Relaxed structures: MgScCu2

In MgScCu2, a fraction x of the Mg atoms was replaced by In. Every composition used one cell of 12 atoms with 3 of these sites, and the atoms and the lattice relaxed.

MgScCu2 (Immm), relaxed in r2SCAN:
{"group": "Immm", "cell": {"a": 4.492, "b": 4.495, "c": 6.333}, "sites": [["Cu", "4j", 0, 0.5, 0.2494], ["Mg", "2c", 0, 0, 0.5], ["Sc", "2a", 0, 0, 0]]}

MgScCu2 (Immm), relaxed in PBEsol:
{"group": "Immm", "cell": {"a": 4.464, "b": 4.466, "c": 6.292}, "sites": [["Cu", "4j", 0, 0.5, 0.2495], ["Mg", "2c", 0, 0, 0.5], ["Sc", "2a", 0, 0, 0]]}

MgScCu2 (Immm), relaxed in HSE06:
{"group": "Immm", "cell": {"a": 4.544, "b": 4.546, "c": 6.383}, "sites": [["Cu", "4j", 0, 0.5, 0.249], ["Mg", "2c", 0, 0, 0.5], ["Sc", "2a", 0, 0, 0]]}

MgScCu2 (Immm), relaxed in HSE12s:
{"group": "Immm", "cell": {"a": 4.558, "b": 4.56, "c": 6.421}, "sites": [["Cu", "4j", 0, 0.5, 0.2495], ["Mg", "2c", 0, 0, 0.5], ["Sc", "2a", 0, 0, 0]]}

Mg2InSc3Cu6 (Immm), relaxed in PBEsol:
{"group": "Immm", "cell": {"a": 4.458, "b": 6.307, "c": 13.4}, "sites": [["Cu", "4h", 0, 0.2639, 0.5], ["Cu", "8l", 0, 0.2422, 0.1695], ["In", "2d", 0, 0.5, 0], ["Mg", "4j", 0, 0.5, 0.3311], ["Sc", "2a", 0, 0, 0], ["Sc", "4i", 0, 0, 0.3363]]}

Mg2InSc3Cu6 (Immm), relaxed in HSE06:
{"group": "Immm", "cell": {"a": 4.526, "b": 6.411, "c": 13.621}, "sites": [["Cu", "4h", 0, 0.2638, 0.5], ["Cu", "8l", 0, 0.2417, 0.1696], ["In", "2d", 0, 0.5, 0], ["Mg", "4j", 0, 0.5, 0.3312], ["Sc", "2a", 0, 0, 0], ["Sc", "4i", 0, 0, 0.3364]]}

Mg2InSc3Cu6 (Immm), relaxed in HSE12s:
{"group": "Immm", "cell": {"a": 4.535, "b": 6.441, "c": 13.665}, "sites": [["Cu", "4h", 0, 0.2623, 0.5], ["Cu", "8l", 0, 0.2422, 0.1694], ["In", "2d", 0, 0.5, 0], ["Mg", "4j", 0, 0.5, 0.3314], ["Sc", "2a", 0, 0, 0], ["Sc", "4i", 0, 0, 0.3363]]}

MgIn2Sc3Cu6 (Immm), relaxed in PBEsol:
{"group": "Immm", "cell": {"a": 4.459, "b": 6.314, "c": 13.406}, "sites": [["Cu", "4g", 0, 0.2336, 0], ["Cu", "8l", 0, 0.2568, 0.3361], ["In", "4j", 0, 0.5, 0.1645], ["Mg", "2b", 0, 0.5, 0.5], ["Sc", "2c", 0, 0, 0.5], ["Sc", "4i", 0, 0, 0.1695]]}

MgIn2Sc3Cu6 (Immm), relaxed in HSE06:
{"group": "Immm", "cell": {"a": 4.52, "b": 6.412, "c": 13.622}, "sites": [["Cu", "4g", 0, 0.2336, 0], ["Cu", "8l", 0, 0.2561, 0.336], ["In", "4j", 0, 0.5, 0.1648], ["Mg", "2b", 0, 0.5, 0.5], ["Sc", "2c", 0, 0, 0.5], ["Sc", "4i", 0, 0, 0.1694]]}

MgIn2Sc3Cu6 (Immm), relaxed in HSE12s:
{"group": "Immm", "cell": {"a": 4.532, "b": 6.429, "c": 13.662}, "sites": [["Cu", "4g", 0, 0.2354, 0], ["Cu", "8l", 0, 0.2556, 0.3359], ["In", "4j", 0, 0.5, 0.165], ["Mg", "2b", 0, 0.5, 0.5], ["Sc", "2c", 0, 0, 0.5], ["Sc", "4i", 0, 0, 0.1694]]}

InScCu2 (Immm), relaxed in r2SCAN:
{"group": "Immm", "cell": {"a": 4.498, "b": 4.499, "c": 6.362}, "sites": [["Cu", "4j", 0, 0.5, 0.2498], ["In", "2c", 0, 0, 0.5], ["Sc", "2a", 0, 0, 0]]}

InScCu2 (Immm), relaxed in PBEsol:
{"group": "Immm", "cell": {"a": 4.467, "b": 4.467, "c": 6.317}, "sites": [["Cu", "4j", 0, 0.5, 0.2498], ["In", "2c", 0, 0, 0.5], ["Sc", "2a", 0, 0, 0]]}

InScCu2 (Immm), relaxed in HSE06:
{"group": "Immm", "cell": {"a": 4.528, "b": 4.531, "c": 6.41}, "sites": [["Cu", "4j", 0, 0.5, 0.2501], ["In", "2c", 0, 0, 0.5], ["Sc", "2a", 0, 0, 0]]}

InScCu2 (Immm), relaxed in HSE12s:
{"group": "Immm", "cell": {"a": 4.54, "b": 4.542, "c": 6.421}, "sites": [["Cu", "4j", 0, 0.5, 0.2502], ["In", "2c", 0, 0, 0.5], ["Sc", "2a", 0, 0, 0]]}
